Relaxed structures: MgAl2O4

In MgAl2O4, a fraction x of the Al atoms was replaced by Sc. Every composition used one cell of 14 atoms with 4 of these sites, and the atoms and the lattice relaxed.

MgAl2O4 (Fd-3m), relaxed in OFR2 (VASP):
{"group": "Fd-3m", "origin": 2, "cell": {"a": 8.091}, "sites": [["Al", "16d", 0, 0, 0.5], ["Mg", "8a", 0.125, 0.125, 0.125], ["O", "32e", 0.0133, 0.0133, 0.7367]]}

Mg2ScAl3O8 (R-3m), relaxed in r2SCAN (VASP):
{"group": "R-3m", "cell": {"a": 5.78, "c": 14.599}, "sites": [["Al", "9e", 0, 0.5, 0], ["Mg", "6c", 0, 0, 0.1228], ["O", "6c", 0, 0, 0.262], ["O", "18h", 0.0263, 0.5132, 0.2618], ["Sc", "3b", 0, 0, 0.5]]}

Mg2ScAl3O8 (R-3m), relaxed in OFR2 (VASP):
{"group": "R-3m", "cell": {"a": 5.784, "c": 14.579}, "sites": [["Al", "9e", 0, 0.5, 0], ["Mg", "6c", 0, 0, 0.1231], ["O", "6c", 0, 0, 0.2619], ["O", "18h", 0.0259, 0.513, 0.2614], ["Sc", "3b", 0, 0, 0.5]]}

MgScAlO4 (Imma), relaxed in r2SCAN (VASP):
{"group": "Imma", "cell": {"a": 5.86, "b": 6.065, "c": 8.437}, "sites": [["Al", "4d", 0.25, 0.25, 0.75], ["Mg", "4e", 0, 0.25, 0.3785], ["O", "8h", 0, 0.033, 0.7514], ["O", "8i", 0.2394, 0.25, 0.9772], ["Sc", "4a", 0, 0, 0]]}

MgScAlO4 (Imma), relaxed in PBEsol (VASP):
{"group": "Imma", "cell": {"a": 5.864, "b": 6.059, "c": 8.434}, "sites": [["Al", "4d", 0.25, 0.25, 0.75], ["Mg", "4e", 0, 0.25, 0.3781], ["O", "8h", 0, 0.0326, 0.7518], ["O", "8i", 0.2382, 0.25, 0.9779], ["Sc", "4a", 0, 0, 0]]}

MgScAlO4 (Imma), relaxed in OFR2 (VASP):
{"group": "Imma", "cell": {"a": 5.857, "b": 6.053, "c": 8.422}, "sites": [["Al", "4d", 0.25, 0.25, 0.75], ["Mg", "4e", 0, 0.25, 0.3782], ["O", "8h", 0, 0.0323, 0.7515], ["O", "8i", 0.2388, 0.25, 0.9781], ["Sc", "4a", 0, 0, 0]]}

Mg2Sc3AlO8 (R-3m), relaxed in PBEsol (VASP):
{"group": "R-3m", "cell": {"a": 6.114, "c": 14.655}, "sites": [["Al", "3a", 0, 0, 0], ["Mg", "6c", 0, 0, 0.3738], ["O", "6c", 0, 0, 0.2405], ["O", "18h", 0.0342, 0.5171, 0.7469], ["Sc", "9d", 0, 0.5, 0.5]]}

Mg2Sc3AlO8 (R-3m), relaxed in OFR2 (VASP):
{"group": "R-3m", "cell": {"a": 6.109, "c": 14.641}, "sites": [["Al", "3a", 0, 0, 0], ["Mg", "6c", 0, 0, 0.3737], ["O", "6c", 0, 0, 0.2408], ["O", "18h", 0.0335, 0.5167, 0.7468], ["Sc", "9d", 0, 0.5, 0.5]]}

MgSc2O4 (Fd-3m), relaxed in r2SCAN (VASP):
{"group": "Fd-3m", "origin": 2, "cell": {"a": 8.76}, "sites": [["Mg", "8a", 0.125, 0.125, 0.125], ["O", "32e", 0.0085, 0.0085, 0.7415], ["Sc", "16d", 0, 0, 0.5]]}

MgSc2O4 (Fd-3m), relaxed in OFR2 (VASP):
{"group": "Fd-3m", "origin": 2, "cell": {"a": 8.726}, "sites": [["Mg", "8a", 0.125, 0.125, 0.125], ["O", "32e", 0.0086, 0.0086, 0.7414], ["Sc", "16d", 0, 0, 0.5]]}
